Relaxed structures: CuSbS2

In CuSbS2, every Cu atom was replaced by Li, Ag or Au. Each began in the structure of CuSbS2, and the atoms and the lattice relaxed within its symmetry.

CuSbS2 (Pnma), relaxed in HSE06+D3 (VASP):
{"group": "Pnma", "cell": {"a": 6.031, "b": 3.767, "c": 14.381}, "sites": [["Cu", "4c", 0.2495, 0.25, 0.8272], ["S", "4c", 0.1221, 0.75, 0.9055], ["S", "4c", 0.1307, 0.25, 0.6751], ["Sb", "4c", 0.227, 0.75, 0.5618]]}

CuSbS2 (Pnma), relaxed in rev-vdW-DF2 (VASP):
{"group": "Pnma", "cell": {"a": 6.082, "b": 3.804, "c": 14.369}, "sites": [["Cu", "4c", 0.2492, 0.25, 0.8274], ["S", "4c", 0.1249, 0.25, 0.677], ["S", "4c", 0.1255, 0.75, 0.9035], ["Sb", "4c", 0.2252, 0.75, 0.56]]}

CuSbS2 (Pnma), relaxed in r2SCAN+D3(BJ) (VASP):
{"group": "Pnma", "cell": {"a": 6.032, "b": 3.764, "c": 14.352}, "sites": [["Cu", "4c", 0.2474, 0.25, 0.8269], ["S", "4c", 0.1227, 0.75, 0.9022], ["S", "4c", 0.1235, 0.25, 0.6776], ["Sb", "4c", 0.2256, 0.75, 0.5627]]}

LiSbS2 (Pnma), relaxed in rev-vdW-DF2 (VASP) (doubtful: two programs disagree under rev-vdW-DF2):
{"group": "Pnma", "cell": {"a": 5.935, "b": 3.888, "c": 15.24}, "sites": [["Li", "4c", 0.2325, 0.25, 0.8236], ["S", "4c", 0.1384, 0.75, 0.914], ["S", "4c", 0.149, 0.25, 0.6672], ["Sb", "4c", 0.2303, 0.75, 0.5583]]}

LiSbS2 (Pnma), relaxed in r2SCAN+D3(BJ) (VASP) (doubtful: two programs disagree under rev-vdW-DF2):
{"group": "Pnma", "cell": {"a": 5.935, "b": 3.852, "c": 15.115}, "sites": [["Li", "4c", 0.2344, 0.25, 0.8246], ["S", "4c", 0.1335, 0.75, 0.9132], ["S", "4c", 0.1487, 0.25, 0.6679], ["Sb", "4c", 0.2314, 0.75, 0.5599]]}

AgSbS2 (Pnma), relaxed in HSE06+D3 (VASP) (doubtful: two programs disagree under rev-vdW-DF2):
{"group": "Pnma", "cell": {"a": 6.253, "b": 3.841, "c": 15.496}, "sites": [["Ag", "4c", 0.232, 0.75, 0.3212], ["S", "4c", 0.1276, 0.75, 0.919], ["S", "4c", 0.1739, 0.25, 0.6635], ["Sb", "4c", 0.2445, 0.75, 0.5569]]}

AgSbS2 (Pnma), relaxed in rev-vdW-DF2 (VASP) (doubtful: two programs disagree under rev-vdW-DF2):
{"group": "Pnma", "cell": {"a": 6.209, "b": 3.885, "c": 15.551}, "sites": [["Ag", "4c", 0.2334, 0.75, 0.3228], ["S", "4c", 0.1353, 0.75, 0.9194], ["S", "4c", 0.1753, 0.25, 0.6657], ["Sb", "4c", 0.2399, 0.75, 0.5563]]}

AgSbS2 (Pnma), relaxed in r2SCAN+D3(BJ) (VASP) (doubtful: two programs disagree under rev-vdW-DF2):
{"group": "Pnma", "cell": {"a": 6.186, "b": 3.85, "c": 15.51}, "sites": [["Ag", "4c", 0.2356, 0.75, 0.3214], ["S", "4c", 0.1316, 0.75, 0.9188], ["S", "4c", 0.1741, 0.25, 0.6647], ["Sb", "4c", 0.2411, 0.75, 0.5568]]}

AuSbS2 (Pnma), unstable to distortion according to a learned potential, relaxed in rev-vdW-DF2 (VASP):
{"group": "Pnma", "cell": {"a": 6.296, "b": 3.875, "c": 15.398}, "sites": [["Au", "4c", 0.165, 0.75, 0.3447], ["S", "4c", 0.1529, 0.75, 0.9231], ["S", "4c", 0.2126, 0.25, 0.6816], ["Sb", "4c", 0.2458, 0.25, 0.0675]]}

AuSbS2 (Pnma), unstable to distortion according to a learned potential, relaxed in r2SCAN+D3(BJ) (VASP):
{"group": "Pnma", "cell": {"a": 6.305, "b": 3.823, "c": 15.323}, "sites": [["Au", "4c", 0.1775, 0.75, 0.3391], ["S", "4c", 0.1411, 0.75, 0.9191], ["S", "4c", 0.1986, 0.25, 0.6782], ["Sb", "4c", 0.2479, 0.25, 0.0656]]}
